Monoclinic NaLa2AgTe4 from first principles

NaLa2AgTe4 was modelled from NaLa2TlTe4 (P2/m) by replacing Tl by Ag.

Structure relaxed by HSE06 in our DFT code. Relaxed separately: r2SCAN (our DFT code) and the machine-learned potential MACE-MPA-0.

Computing times, on virtual CPUs of a shared AMD EPYC server
Method | k-points | One run
HSE06 (our DFT code) | 3×5×3 | 59 s on 2 CPUs
r2SCAN (our DFT code) | 3×5×3 | 35 s on 1 CPU
B3LYP (our DFT code) | 2×4×2 | 96 s on 1 CPU
G0W0@PBE (VASP) | 2×3×2 | not given
evGW@r2SCAN (VASP) | 2×2×2 | not given
MACE-MPA-0 | n/a | under 1 s on 1 CPU
One run is the wall time to compute the 8-atom cell from scratch, at fixed geometry with those k-points, plus any analysis of its bands, orbitals and charges, which differs between methods. Semilocal runs correct the energies, forces and stresses of B3LYP (our DFT code) for a coarse k-mesh, and a single run's time leaves them out.

A machine-learned potential finds that this structure, once disturbed, distorts and gains at least 22 meV per atom. Spin-orbit coupling is left out of the properties listed below, though the crystal holds Te.

Property | Method and value
Band gap (eV) | HSE06 gives 1.83, r2SCAN gives 1.57
Formation energy (eV/atom) | HSE06 gives −1.373, r2SCAN gives −1.383, MACE-MPA-0 gives −1.192
Volume per atom (Å³) | HSE06 gives 33.07, r2SCAN gives 33.15, MACE-MPA-0 gives 33.59
Bulk modulus (GPa) | MACE-MPA-0 gives 30

In HSE06 the gap is indirect. evGW@r2SCAN tends to overestimate gaps. The self-consistent evGW@r2SCAN in the program VASP gives a band gap of 2.10 eV. The hybrid B3LYP in our DFT code disagrees on the band gap, giving 2.45 eV. Local-orbital PBEsol in the program SIESTA disagrees on the band gap, giving 1.03 eV. rSCAN in the program GPAW has no result, as it didn't converge within the allowed steps.

At 0 K, HSE06 finds it unstable, with imaginary vibration at the zone centre (down to 31i cm⁻¹).

The crystal is monoclinic (P2/m). Its primitive cell in extended XYZ format, in Å:
8
Lattice="7.9903 0 -0.0237 0 4.6122 0 -2.702 0 7.1876" pbc="T T T"
Na 0 0 0
Te 0.009 0 5.432
Te 5.28 0 1.732
Te 1.328 2.306 1.786
Te 3.96 2.306 5.378
La -1.351 2.306 3.594
La 2.644 0 3.582
Ag 3.995 2.306 -0.012